Relaxed structures: LiAlPb2O6

In LiAlPb2O6, one Li atom in 4 was replaced by Cd or Hg. All runs used one cell of 40 atoms, in which the atoms and the lattice relaxed.

Cd substituting for Li in LiAlPb2O6 (R3), 1 in 4, relaxed in r2SCAN (VASP):
{"group": "R3", "cell": {"a": 10.719, "c": 14.374}, "sites": [["Al", "3a", 0, 0, 0.5236], ["Al", "9b", 0.1672, 0.3353, 0.8553], ["Cd", "3a", 0, 0, 0.0074], ["Li", "9b", 0.1681, 0.8315, 0.3276], ["O", "9b", 0.0063, 0.3167, 0.7882], ["O", "9b", 0.0069, 0.8174, 0.7903], ["O", "9b", 0.0216, 0.862, 0.4535], ["O", "9b", 0.0288, 0.1984, 0.9442], ["O", "9b", 0.0308, 0.6898, 0.9444], ["O", "9b", 0.1453, 0.0099, 0.6098], ["O", "9b", 0.1574, 0.4709, 0.9442], ["O", "9b", 0.1702, 0.1516, 0.1233], ["Pb", "3a", 0, 0, 0.2307], ["Pb", "3a", 0, 0, 0.7299], ["Pb", "9b", 0.0035, 0.5031, 0.2209], ["Pb", "9b", 0.1703, 0.3418, 0.0652]]}

Cd substituting for Li in LiAlPb2O6 (R3), 1 in 4, relaxed in PBEsol (VASP):
{"group": "R3", "cell": {"a": 10.726, "c": 14.368}, "sites": [["Al", "3a", 0, 0, 0.5235], ["Al", "9b", 0.1672, 0.3352, 0.8555], ["Cd", "3a", 0, 0, 0.0069], ["Li", "9b", 0.1674, 0.8323, 0.3279], ["O", "9b", 0.0056, 0.3158, 0.7881], ["O", "9b", 0.0065, 0.817, 0.79], ["O", "9b", 0.0224, 0.8622, 0.4529], ["O", "9b", 0.0287, 0.1983, 0.9449], ["O", "9b", 0.0311, 0.6898, 0.9445], ["O", "9b", 0.1456, 0.0102, 0.6099], ["O", "9b", 0.1574, 0.4707, 0.9444], ["O", "9b", 0.1695, 0.1511, 0.1231], ["Pb", "3a", 0, 0, 0.23], ["Pb", "3a", 0, 0, 0.7298], ["Pb", "9b", 0.0036, 0.5033, 0.2209], ["Pb", "9b", 0.1701, 0.3416, 0.0653]]}

Hg substituting for Li in LiAlPb2O6 (R3), 1 in 4, relaxed in r2SCAN (VASP):
{"group": "R3", "cell": {"a": 10.759, "c": 14.432}, "sites": [["Al", "3a", 0, 0, 0.5242], ["Al", "9b", 0.1671, 0.3364, 0.8562], ["Hg", "3a", 0, 0, 0.9933], ["Li", "9b", 0.0006, 0.4997, 0.9904], ["O", "9b", 0.0058, 0.3175, 0.7896], ["O", "9b", 0.0085, 0.8215, 0.794], ["O", "9b", 0.0208, 0.8621, 0.4543], ["O", "9b", 0.0273, 0.2061, 0.9465], ["O", "9b", 0.0305, 0.6909, 0.9454], ["O", "9b", 0.1453, 0.0104, 0.6101], ["O", "9b", 0.1608, 0.4733, 0.944], ["O", "9b", 0.1729, 0.155, 0.124], ["Pb", "3a", 0, 0, 0.2249], ["Pb", "3a", 0, 0, 0.7294], ["Pb", "9b", 0.0055, 0.5051, 0.2201], ["Pb", "9b", 0.1705, 0.3424, 0.0655]]}

Hg substituting for Li in LiAlPb2O6 (R3), 1 in 4, relaxed in PBEsol (VASP):
{"group": "R3", "cell": {"a": 10.764, "c": 14.427}, "sites": [["Al", "3a", 0, 0, 0.5242], ["Al", "9b", 0.1672, 0.3363, 0.8563], ["Hg", "3a", 0, 0, 0.9942], ["Li", "9b", 0.0006, 0.4994, 0.9911], ["O", "9b", 0.0051, 0.3165, 0.7894], ["O", "9b", 0.0079, 0.8204, 0.7933], ["O", "9b", 0.0217, 0.8625, 0.4537], ["O", "9b", 0.0273, 0.2054, 0.9469], ["O", "9b", 0.0308, 0.6908, 0.9453], ["O", "9b", 0.1453, 0.0103, 0.6103], ["O", "9b", 0.1604, 0.4728, 0.9443], ["O", "9b", 0.172, 0.1542, 0.1237], ["Pb", "3a", 0, 0, 0.225], ["Pb", "3a", 0, 0, 0.7295], ["Pb", "9b", 0.0054, 0.5052, 0.2201], ["Pb", "9b", 0.1705, 0.3424, 0.0656]]}
